Relaxed structures: BaZrO3

Biaxial strain was applied to BaZrO3 in the (110) plane. Positive strain is tensile. Indices refer to the conventional cell of the ordered crystal (Pm-3m). The atoms and the rest of the lattice relaxed, so that the only stress is the imposed one.

BaZrO3 (Pm-3m), relaxed in vdW-DF-C09 (SIESTA):
{"group": "Pm-3m", "cell": {"a": 4.192}, "sites": [["Ba", "1b", 0.5, 0.5, 0.5], ["O", "3d", 0, 0, 0.5], ["Zr", "1a", 0, 0, 0]]}

BaZrO3 (Pm-3m), -1% biaxial strain in the (110) plane, relaxed in r2SCAN (our DFT code):
{"group": "Cmmm", "cell": {"a": 5.887, "b": 5.987, "c": 4.163}, "sites": [["Ba", "2c", 0, 0.5, 0.5], ["O", "2d", 0, 0, 0.5], ["O", "4e", 0.25, 0.25, 0], ["Zr", "2a", 0, 0, 0]]}

BaZrO3 (Pm-3m), -1% biaxial strain in the (110) plane, relaxed in PBEsol (our DFT code):
{"group": "Cmmm", "cell": {"a": 5.853, "b": 5.954, "c": 4.139}, "sites": [["Ba", "2c", 0, 0.5, 0.5], ["O", "2d", 0, 0, 0.5], ["O", "4e", 0.25, 0.25, 0], ["Zr", "2a", 0, 0, 0]]}

BaZrO3 (Pm-3m), -1% biaxial strain in the (110) plane, relaxed in TM (VASP):
{"group": "Cmmm", "cell": {"a": 5.889, "b": 5.99, "c": 4.164}, "sites": [["Ba", "2c", 0, 0.5, 0.5], ["O", "2d", 0, 0, 0.5], ["O", "4e", 0.25, 0.25, 0], ["Zr", "2a", 0, 0, 0]]}

BaZrO3 (Pm-3m), -1% biaxial strain in the (110) plane, relaxed in vdW-DF-C09 (SIESTA):
{"group": "Cmmm", "cell": {"a": 5.869, "b": 5.966, "c": 4.15}, "sites": [["Ba", "2c", 0, 0.5, 0.5], ["O", "2d", 0, 0, 0.5], ["O", "4e", 0.25, 0.25, 0], ["Zr", "2a", 0, 0, 0]]}

BaZrO3 (Pm-3m), -2% biaxial strain in the (110) plane, relaxed in r2SCAN (our DFT code):
{"group": "Cmmm", "cell": {"a": 5.828, "b": 6.028, "c": 4.121}, "sites": [["Ba", "2c", 0, 0.5, 0.5], ["O", "2d", 0, 0, 0.5], ["O", "4e", 0.25, 0.25, 0], ["Zr", "2a", 0, 0, 0]]}

BaZrO3 (Pm-3m), -2% biaxial strain in the (110) plane, relaxed in PBEsol (our DFT code):
{"group": "Cmmm", "cell": {"a": 5.794, "b": 5.996, "c": 4.097}, "sites": [["Ba", "2c", 0, 0.5, 0.5], ["O", "2d", 0, 0, 0.5], ["O", "4e", 0.25, 0.25, 0], ["Zr", "2a", 0, 0, 0]]}

BaZrO3 (Pm-3m), -2% biaxial strain in the (110) plane, relaxed in TM (VASP):
{"group": "Cmmm", "cell": {"a": 5.83, "b": 6.031, "c": 4.122}, "sites": [["Ba", "2c", 0, 0.5, 0.5], ["O", "2d", 0, 0, 0.5], ["O", "4e", 0.25, 0.25, 0], ["Zr", "2a", 0, 0, 0]]}

BaZrO3 (Pm-3m), -2% biaxial strain in the (110) plane, relaxed in vdW-DF-C09 (SIESTA):
{"group": "Cmmm", "cell": {"a": 5.809, "b": 6.007, "c": 4.108}, "sites": [["Ba", "2c", 0, 0.5, 0.5], ["O", "2d", 0, 0, 0.5], ["O", "4e", 0.25, 0.25, 0], ["Zr", "2a", 0, 0, 0]]}

BaZrO3 (Pm-3m), -3% biaxial strain in the (110) plane, relaxed in r2SCAN (our DFT code):
{"group": "Cmmm", "cell": {"a": 5.769, "b": 6.07, "c": 4.079}, "sites": [["Ba", "2c", 0, 0.5, 0.5], ["O", "2d", 0, 0, 0.5], ["O", "4e", 0.25, 0.25, 0], ["Zr", "2a", 0, 0, 0]]}

BaZrO3 (Pm-3m), -3% biaxial strain in the (110) plane, relaxed in PBEsol (our DFT code):
{"group": "Cmmm", "cell": {"a": 5.735, "b": 6.039, "c": 4.055}, "sites": [["Ba", "2c", 0, 0.5, 0.5], ["O", "2d", 0, 0, 0.5], ["O", "4e", 0.25, 0.25, 0], ["Zr", "2a", 0, 0, 0]]}

BaZrO3 (Pm-3m), -3% biaxial strain in the (110) plane, relaxed in TM (VASP):
{"group": "Cmmm", "cell": {"a": 5.77, "b": 6.073, "c": 4.08}, "sites": [["Ba", "2c", 0, 0.5, 0.5], ["O", "2d", 0, 0, 0.5], ["O", "4e", 0.25, 0.25, 0], ["Zr", "2a", 0, 0, 0]]}

BaZrO3 (Pm-3m), -3% biaxial strain in the (110) plane, relaxed in vdW-DF-C09 (SIESTA):
{"group": "Cmmm", "cell": {"a": 5.75, "b": 6.049, "c": 4.066}, "sites": [["Ba", "2c", 0, 0.5, 0.5], ["O", "2d", 0, 0, 0.5], ["O", "4e", 0.25, 0.25, 0], ["Zr", "2a", 0, 0, 0]]}

BaZrO3 (Pm-3m), -3% biaxial strain in the (110) plane, other dimensions held, relaxed in r2SCAN (our DFT code):
{"group": "Cmmm", "cell": {"a": 5.769, "b": 5.947, "c": 4.079}, "sites": [["Ba", "2c", 0, 0.5, 0.5], ["O", "2d", 0, 0, 0.5], ["O", "4e", 0.25, 0.25, 0], ["Zr", "2a", 0, 0, 0]]}

BaZrO3 (Pm-3m), -3% biaxial strain in the (110) plane, other dimensions held, relaxed in PBEsol (our DFT code):
{"group": "Cmmm", "cell": {"a": 5.735, "b": 5.912, "c": 4.055}, "sites": [["Ba", "2c", 0, 0.5, 0.5], ["O", "2d", 0, 0, 0.5], ["O", "4e", 0.25, 0.25, 0], ["Zr", "2a", 0, 0, 0]]}

BaZrO3 (Pm-3m), -3% biaxial strain in the (110) plane, other dimensions held, relaxed in TM (VASP):
{"group": "Cmmm", "cell": {"a": 5.77, "b": 5.949, "c": 4.08}, "sites": [["Ba", "2c", 0, 0.5, 0.5], ["O", "2d", 0, 0, 0.5], ["O", "4e", 0.25, 0.25, 0], ["Zr", "2a", 0, 0, 0]]}

BaZrO3 (Pm-3m), -3% biaxial strain in the (110) plane, other dimensions held, relaxed in vdW-DF-C09 (SIESTA):
{"group": "Cmmm", "cell": {"a": 5.75, "b": 5.928, "c": 4.066}, "sites": [["Ba", "2c", 0, 0.5, 0.5], ["O", "2d", 0, 0, 0.5], ["O", "4e", 0.25, 0.25, 0], ["Zr", "2a", 0, 0, 0]]}
